SrCaHf2O6 (Pmc21)

This crystal was derived from SrCaTi2O6 (Pmc21) by replacing Ti by Pb, then replacing Pb by Hf.

We optimised the atoms and lattice with plane-wave r2SCAN in our DFT code, keeping the symmetry. We then ran the hybrid HSE06 (our DFT code) on the result. For comparison we relaxed it with PBEsol (our DFT code).

Computing times, on virtual CPUs of a shared Intel Xeon server
Method | k-points | One run
r2SCAN (our DFT code) | 3×4×4 | 3.1 min on 2 CPUs
PBEsol (our DFT code) | 3×4×4 | 72 s on 2 CPUs
r2SCAN+rVV10 (our DFT code) | 3×4×4 | 2.6 min on 4 CPUs
LMBJ (VASP) | 3×4×4 | not given
HSE06 (our DFT code) | 2×2×2 | 3.2 min on 1 CPU
HISS (our DFT code) | 2×2×2 | 3.1 min on 1 CPU
One run is the wall time to compute the 20-atom cell from scratch, at fixed geometry with those k-points, plus any analysis of its bands, orbitals and charges, which differs between methods.

A static permittivity above about 25 can be sensitive to the pseudopotential for Hf. Programs then differ by 10 to 40%, and two that agree can share an error.

data_SrCaHf2O6
_symmetry_space_group_name_H-M 'Pmc21'
_symmetry_Int_Tables_number 26
_cell_length_a 8.074
_cell_length_b 5.661
_cell_length_c 5.77
_cell_angle_alpha 90
_cell_angle_beta 90
_cell_angle_gamma 90
loop_
_atom_site_label
_atom_site_fract_x
_atom_site_fract_y
_atom_site_fract_z
O1 0 0.1758 0.5284
O2 0.5 0.3488 0.4749
O3 0.2118 0.4571 0.2196
O4 0.303 0.0452 0.8057
Ca1 0.5 0.2428 0.0567
Hf1 0.2549 0.7489 0.0121
Sr1 0 0.7397 0.4755

Sr has 8 O at 2.48 to 2.90 Å; Ca has 8 O at 2.36 to 2.79 Å; Hf has 6 O at 2.07 to 2.10 Å.

Property | r2SCAN | HSE06 | PBEsol
Band gap (eV) | 4.91 | 6.00 | 4.29
Formation energy (eV/atom) | −3.644 | n/a | −3.419
Volume per atom (Å³) | 13.19 | n/a | 13.03
Mean static permittivity | 28.9 | n/a | 31.2
Bulk modulus (GPa) | n/a | n/a | 163
Harmonic-mean electron mass (m_e) | 0.746 | n/a | 0.736

In r2SCAN the gap is direct; the valence edge is mainly O p; the conduction edge is mainly Hf d.

At 0 K, r2SCAN finds no imaginary vibration at the zone centre.